Relaxed structures: PbZrO2Se

Hydrostatic pressure was applied to PbZrO2Se. The atoms and the lattice relaxed at each pressure.

PbZrO2Se (P4/mmm), unstable to distortion according to a learned potential, relaxed in PBEsol (VASP):
{"group": "P4/mmm", "cell": {"a": 4.141, "c": 5.426}, "sites": [["O", "2e", 0, 0.5, 0.5], ["Pb", "1a", 0, 0, 0], ["Se", "1c", 0.5, 0.5, 0], ["Zr", "1d", 0.5, 0.5, 0.5]]}

PbZrO2Se (P4/mmm), at 2.5 GPa, relaxed in PBEsol (VASP):
{"group": "P4/mmm", "cell": {"a": 4.12, "c": 5.356}, "sites": [["O", "2e", 0, 0.5, 0.5], ["Pb", "1a", 0, 0, 0], ["Se", "1c", 0.5, 0.5, 0], ["Zr", "1d", 0.5, 0.5, 0.5]]}

PbZrO2Se (P4/mmm), at 5 GPa, relaxed in PBEsol (VASP):
{"group": "P4/mmm", "cell": {"a": 4.101, "c": 5.295}, "sites": [["O", "2e", 0, 0.5, 0.5], ["Pb", "1a", 0, 0, 0], ["Se", "1c", 0.5, 0.5, 0], ["Zr", "1d", 0.5, 0.5, 0.5]]}

PbZrO2Se (P4/mmm), at 7.5 GPa, relaxed in PBEsol (VASP):
{"group": "P4/mmm", "cell": {"a": 4.083, "c": 5.243}, "sites": [["O", "2e", 0, 0.5, 0.5], ["Pb", "1a", 0, 0, 0], ["Se", "1c", 0.5, 0.5, 0], ["Zr", "1d", 0.5, 0.5, 0.5]]}
